Relaxed structures: TlGaPAs

The amount of Pb in TlGaPAs was varied, by putting it in place of one Ga atom in cells of 28 and 16 atoms. In each cell the atoms and the lattice relaxed.

Pb substituting for Ga in TlGaPAs (R3m), 14.3% Pb, relaxed in PBEsol (VASP):
{"group": "R3", "cell": {"a": 11.05, "c": 20.365}, "sites": [["As", "3a", 0, 0, 0.3689], ["As", "9b", 0.054, 0.2636, 0.0386], ["As", "9b", 0.1393, 0.7101, 0.3681], ["Ga", "9b", 0.0421, 0.2314, 0.6648], ["Ga", "9b", 0.1431, 0.7085, 0.9963], ["P", "3a", 0, 0, 0.8717], ["P", "9b", 0.0488, 0.237, 0.5495], ["P", "9b", 0.1439, 0.7151, 0.8807], ["Pb", "3a", 0, 0, 0.0007], ["Tl", "3a", 0, 0, 0.5017], ["Tl", "9b", 0.0492, 0.2416, 0.1706], ["Tl", "9b", 0.1398, 0.7158, 0.5003]]}

Pb substituting for Ga in TlGaPAs (R3m), 25% Pb, relaxed in PBEsol (VASP):
{"group": "R3m", "cell": {"a": 8.415, "c": 20.587}, "sites": [["As", "3a", 0, 0, 0.6315], ["As", "9b", 0.1801, 0.3603, 0.9617], ["Ga", "9b", 0.1682, 0.3364, 0.3373], ["P", "3a", 0, 0, 0.1259], ["P", "9b", 0.0021, 0.501, 0.1187], ["Pb", "3a", 0, 0, 0.9995], ["Tl", "3a", 0, 0, 0.4992], ["Tl", "9b", 0.004, 0.502, 0.497]]}
